Relaxed structures: CoNiSe4

Films of CoNiSe4 with (110) faces were cut to different thicknesses. Each has the bulk's composition, and bare surfaces. Indices refer to the conventional cell of the ordered crystal (P2/m). The in-plane lattice was held at the bulk's, and all atoms relaxed.

The (110) surface of CoNiSe4 (P2/m), 5.8 Å film, relaxed in PBEsol (VASP):
12
Lattice="5.7907 -0.0022 0 -0.0042 6.0356 0 0 0 17.1712" pbc="T T F"
Se 4.997 0.166 6.598
Se 3.707 3.309 6.56
Ni 5.717 2.318 7.356
Se 2.155 1.498 7.482
Co 3.022 5.361 7.514
Se 0.815 4.535 7.604
Se 4.974 1.946 9.568
Co 2.766 1.12 9.657
Se 3.633 4.983 9.69
Ni 0.071 4.163 9.815
Se 0.795 0.28 10.573
Se 2.081 3.172 10.611

The (110) surface of CoNiSe4 (P2/m), 8.7 Å film, relaxed in PBEsol (VASP):
18
Lattice="5.7907 -0.0022 0 -0.0042 6.0356 0 0 0 20.0649" pbc="T T F"
Se 5.018 0.018 6.485
Se 3.711 3.088 6.535
Ni 5.759 2.151 7.257
Co 3.008 5.192 7.282
Se 0.802 4.419 7.614
Se 2.2 1.371 7.677
Se 5.024 2.104 9.483
Se 3.643 5.165 9.455
Co 2.896 1.304 10.032
Ni -0.002 4.322 10.032
Se 0.768 0.503 10.582
Se 2.145 3.478 10.61
Se 3.592 1.236 12.388
Se 4.985 4.224 12.451
Ni 0.033 0.456 12.808
Co 2.779 3.451 12.783
Se 2.076 5.555 13.53
Se 0.774 2.589 13.58

The (110) surface of CoNiSe4 (P2/m), 11.6 Å film, relaxed in PBEsol (VASP):
24
Lattice="5.7907 -0.0022 0 -0.0042 6.0356 0 0 0 22.9585" pbc="T T F"
Se 5.015 0.009 6.473
Se 3.723 3.078 6.521
Ni 5.762 2.148 7.259
Co 3.004 5.185 7.27
Se 0.802 4.412 7.61
Se 2.203 1.37 7.674
Se 3.653 5.178 9.431
Se 5.046 2.102 9.48
Co 2.914 1.302 10.029
Ni 0.018 4.31 10.019
Se 0.796 0.481 10.639
Se 2.167 3.474 10.664
Se 3.623 1.294 12.295
Se 4.995 4.287 12.319
Ni 5.773 0.459 12.939
Co 2.876 3.467 12.929
Se 0.745 2.666 13.478
Se 2.133 5.626 13.527
Se 4.989 0.356 15.348
Se 3.588 3.399 15.284
Ni 0.029 2.621 15.7
Co 2.782 5.619 15.689
Se 2.068 1.69 16.437
Se 0.776 4.759 16.486
